Ti2Cu5Ni5 (Pmmm)

This crystal was derived from TiNi5 (Cmmm) by making a 1 + 1 superlattice of Ni and Cu (100) planes.

How was it computed?
r2SCAN: meta-GGA DFT (our DFT code), gave the structure
HSE06: hybrid DFT (our DFT code), relaxed for itself
PBEsol: plane-wave DFT (our DFT code), relaxed for itself
MACE-MPA-0: machine-learned potential, relaxed for itself

Computing times, on virtual CPUs of a shared AMD EPYC server
Method | k-points | One run
r2SCAN (our DFT code) | 9×9×3 | 82 s on 1 CPU
r2SCAN (VASP) | 9×9×3 | not given
PBEsol (our DFT code) | 9×9×3 | 55 s on 1 CPU
r2SCAN+rVV10 (our DFT code) | 9×9×3 | 51 s on 1 CPU
HSE06 (our DFT code) | 9×9×3 | 1.7 min on 8 CPUs
MACE-MPA-0 | n/a | under 1 s on 1 CPU
One run is the wall time to compute the 12-atom cell from scratch, at fixed geometry with those k-points, plus any analysis of its bands, orbitals and charges, which differs between methods.

The properties listed below are for a state with no moment on Ni. HSE06 tends to make a metal's bands too wide and its moments too large, so a GGA is often nearer to measurement. The density of states is a broadened average over interpolated bands, and can be 20% or more from the value at the Fermi level itself.

What does the calculation predict?
Formation energy (eV/atom): r2SCAN gives −0.150, HSE06 gives −0.091, PBEsol gives −0.182, MACE-MPA-0 gives −0.176
Volume per atom (Å³): r2SCAN gives 11.61, HSE06 gives 11.77, PBEsol gives 11.47, MACE-MPA-0 gives 12.08
Bulk modulus (GPa): PBEsol gives 189, MACE-MPA-0 gives 157
Density of states within 0.4 eV of E_F (states/eV per atom): r2SCAN gives 0.53, HSE06 gives 0.32, PBEsol gives 0.57
Shear modulus (GPa): PBEsol gives 79, MACE-MPA-0 gives 66
Debye temperature from elasticity (K): PBEsol gives 450, MACE-MPA-0 gives 414

It has no band gap in r2SCAN, and the states at the Fermi level are mainly Ni d and Ti d. It has none in HSE06 either.

What is known of its stability?
At 0 K, PBEsol finds no imaginary vibration at the zone centre.

Where are the atoms?
The crystal is orthorhombic (Pmmm). Its primitive cell in POSCAR format:
Ti2Cu5Ni5
1.0
0 0 3.5269
3.6442 0 0
0 10.8351 0
Ti Cu Ni
2 5 5
Direct
0 0 0
0.5 0 0.5
0 0.5 0.5
0 0 0.3285
0 0 0.6715
0 0.5 0.1712
0 0.5 0.8288
0.5 0.5 0
0.5 0 0.8386
0.5 0 0.1614
0.5 0.5 0.666
0.5 0.5 0.334